Crystal record: YRu2Ga2B (P4/mmm)

The starting structure is a calculated one, made by putting other elements into a structure from the Materials Project or the Crystallography Open Database and relaxing it with the learned potential PET-OMat.

r2SCAN: meta-GGA DFT (our DFT code), gave the structure
PBEsol: plane-wave DFT (our DFT code), relaxed for itself

Computing times, on virtual CPUs of a shared AMD EPYC server
Method | k-points | One run
r2SCAN (our DFT code) | 9×9×7 | 39 s on 1 CPU
PBEsol (our DFT code) | 9×9×7 | 15 s on 1 CPU
MS2 (VASP) | 9×9×7 | not given
HSE06 (our DFT code) | 7×7×6 | 28 s on 4 CPUs
PBEsol+DMFT (w2dynamics) | 10×10×8 | not given
One run is the wall time to compute the 6-atom cell from scratch, at fixed geometry with those k-points, plus any analysis of its bands, orbitals and charges, which differs between methods. DMFT's k-points and times are for primitive cells, which can have fewer atoms, and one run covers its bands and all the iterations of its loop.

The plasma energy is the unscreened one, from the bands' slopes on the Fermi surface, which was sampled on a fine grid of its own, and not on the k-mesh. It is not the plasmon's energy, which is shifted by transitions between bands. Among metals that have been measured, Drude fits to optical data mostly come within 10% of such values for simple and noble metals. They are up to about 40% lower for transition metals and their compounds, and lower still for strongly correlated ones. The mean over directions is a root mean square. The resistivity is only the part that phonons cause in a perfect, ordered crystal, by the Boltzmann equation with harmonic phonons and no thermal expansion. In tests, half of 74 compounds measured 1.1 to 2 times r2SCAN's value, or 1.2 to 2.1 times PBEsol's, in part from their defects. A quarter measured more, carbides often several times as much, and a few about a third less than was computed. The mean over directions is the inverse of the mean conductivity, and is near a polycrystal's value.

The crystal is tetragonal (P4/mmm). Its primitive cell in extended XYZ format, in Å:
6
Lattice="4.1582 0 0 0 4.1582 0 0 0 5.4104" pbc="T T T"
B 0 0 2.705
Ga 2.079 2.079 1.236
Ga 2.079 2.079 4.175
Y 0 0 0
Ru 0 2.079 2.705
Ru 2.079 0 2.705

At 0 K, r2SCAN finds no imaginary vibration in a supercell of 108 atoms.

Property | Method and value
Formation energy (eV/atom) | r2SCAN gives −0.671, PBEsol gives −0.613
Volume per atom (Å³) | r2SCAN gives 15.59, PBEsol gives 15.33
Resistivity from phonons at 300 K (mean over directions), in μΩ cm | r2SCAN gives 25.8, PBEsol gives 28.5
Drude plasma energy (mean over directions), in eV | r2SCAN gives 3.35, PBEsol gives 3.30

It has no band gap in r2SCAN. It has none in HSE06 either. Dynamical mean-field theory (PBEsol+DMFT in w2dynamics; U = 4.7 eV and J = 0.62 eV on Ru d) describes the paramagnet at 600 K. Such results depend on U and J. The paramagnet is a Fermi liquid. It has a mass enhancement of 1.1 and no large unscreened d moment.